Crystal record: MnFe3Pt (I4mm)

MnFe3Pt was derived from MnFe3Ni (Fmm2; itself made from Fe by substitution) by replacing Ni by Pt.

Method
VASP relaxed the cell in PBEsol, with PBE PAW potentials (Mn_pv, Fe, Pt), a 500 eV cutoff, Gaussian smearing of 0.1 eV. That geometry also served for TASK (VASP). A copy was also relaxed with the machine-learned potential PET-OMat-S and r2SCAN (VASP).

Computing times, on virtual CPUs of a shared Intel Xeon server
Method | k-points | One run
PBEsol (VASP) | 12×12×12 | not given
TASK (VASP) | 12×12×12 | not given
r2SCAN (VASP) | 12×12×12 | not given
PET-OMat-S | n/a | under 1 s on 1 CPU
PBEsol+DMFT (w2dynamics) | 16×16×16 | 17 min on 16 CPUs
One run is the wall time to compute the 5-atom cell from scratch, at fixed geometry with those k-points, plus any analysis of its bands, orbitals and charges, which differs between methods. DMFT's k-points and times are for primitive cells, which can have fewer atoms, and one run covers its bands and all the iterations of its loop.

The formation energy's elemental references include antiferromagnetic fcc Mn. TASK is a meta-GGA for band gaps, whose exchange depends strongly on the kinetic energy density, with LDA correlation. The density of states is a broadened average over interpolated bands, and can be 20% or more from the value at the Fermi level itself. The spins were started parallel, and another order may lie lower.

Structure
The crystal is tetragonal (I4mm). Its primitive cell in extended XYZ format, in Å:
5
Lattice="2.0219 2.0219 0 2.0219 -2.0219 0 2.0219 0 -7.4627" pbc="T T T"
Mn 4.044 0 -0.166
Fe 2.022 0 -1.57
Fe 4.044 0 -2.925
Fe 2.022 0 -4.304
Pt 4.044 0 -5.959

Properties
Property | PBEsol | PET-OMat-S | TASK | r2SCAN
Formation energy (eV/atom) | −0.001 | −0.052 | n/a | −0.183
Spin moment per atom (μB) | 2.15 | n/a | 2.52 | 2.51
Volume per atom (Å³) | 12.20 | 12.88 | n/a | 13.05
Bulk modulus (GPa) | n/a | 125 | n/a | n/a
Density of states at E_F (states/eV per atom) | 1.12 | n/a | 0.45 | 0.48

It has no band gap in PBEsol, and the states at the Fermi level are mainly Fe d and Mn d. In Quantum ESPRESSO, PBEsol gives a density of states at E_F of 0.99 states/eV per atom. Dynamical mean-field theory (PBEsol+DMFT in w2dynamics; U = 6.6 eV and J = 0.82 eV on Fe d; U = 6 eV and J = 0.76 eV on Mn d) describes the paramagnet at 600 K. Such results depend on U and J. The paramagnet is a bad metal, in which d electrons of Mn and Fe scatter too strongly to form quasiparticles, so it has no mass enhancement. It has unscreened d moments of up to 3.3 μB.

Stability
At 0 K, PET-OMat-S finds no imaginary vibration in a supercell of 80 atoms.